Relaxed structures: Mg5Zn3O8

In Mg5Zn3O8, every O atom was replaced by S or Se. Each began in the structure of Mg5Zn3O8, and the atoms and the lattice relaxed within its symmetry.

Mg5Zn3S8 (R3m), unstable to distortion according to a learned potential, relaxed in PBEsol:
{"group": "R3m", "cell": {"a": 3.624, "c": 70.89}, "sites": [["Mg", "3a", 0, 0, 0.1245], ["Mg", "3a", 0, 0, 0.5003], ["Mg", "3a", 0, 0, 0.6256], ["Mg", "3a", 0, 0, 0.7487], ["Mg", "3a", 0, 0, 0.876], ["S", "3a", 0, 0, 0.0605], ["S", "3a", 0, 0, 0.1882], ["S", "3a", 0, 0, 0.3137], ["S", "3a", 0, 0, 0.4366], ["S", "3a", 0, 0, 0.5642], ["S", "3a", 0, 0, 0.6871], ["S", "3a", 0, 0, 0.8124], ["S", "3a", 0, 0, 0.9374], ["Zn", "3a", 0, 0, 0.0002], ["Zn", "3a", 0, 0, 0.2508], ["Zn", "3a", 0, 0, 0.374]]}
